Relaxed structures: Sc5AlN6

The amount of Mg in Sc5AlN6 was varied, by putting it in place of one Sc atom (site 3 of 3) in cells of 24 and 12 atoms. In each cell the atoms and the lattice relaxed.

Mg substituting for Sc (site 3 of 3) in Sc5AlN6 (P2/m), 10% Mg, relaxed in PBEsol (VASP):
24
Lattice="0 -6.2241 0 5.4082 -3.1121 -0.014 -0.0198 3.1121 7.6303" pbc="T T T"
Sc 5.395 -6.213 0.004
Al 2.724 -4.668 -0.002
Sc 5.395 -3.124 0.004
Al 2.689 -1.556 0.018
N 3.532 -6.236 1.156
N 0.913 -4.668 1.249
N 3.532 -3.1 1.156
N 0.96 -1.556 1.21
Sc 4.491 -7.78 2.506
Sc 1.804 -6.22 2.511
Mg 4.492 -4.668 2.519
Sc 1.804 -3.116 2.511
N 2.673 -4.668 3.828
N 0.002 -3.135 3.834
N 2.697 -1.556 3.798
N 0.002 0.023 3.834
Sc 3.595 -6.214 5.087
Sc 0.904 -4.668 5.105
Sc 3.595 -3.122 5.087
Sc 0.892 -1.556 5.106
N 4.475 -4.668 6.359
N 1.842 -3.102 6.433
N 4.451 -1.556 6.389
N 1.842 -0.011 6.433

Mg substituting for Sc (site 3 of 3) in Sc5AlN6 (P2/m), 20% Mg, relaxed in PBEsol (VASP):
12
Lattice="0 -3.1109 0 -5.3941 0 0.0079 0.0112 0 -7.6207" pbc="T T T"
Al -2.686 -1.555 -7.587
Sc -0.019 0 -7.58
N -1.877 0 -6.483
N -4.434 -1.555 -6.395
Mg -0.896 -1.555 -5.092
Sc -3.577 0 -5.104
N -2.707 -1.555 -3.799
N -5.361 0 -3.761
Sc -4.483 -1.555 -2.517
Sc -1.781 0 -2.549
N -0.927 -1.555 -1.244
N -3.538 0 -1.188
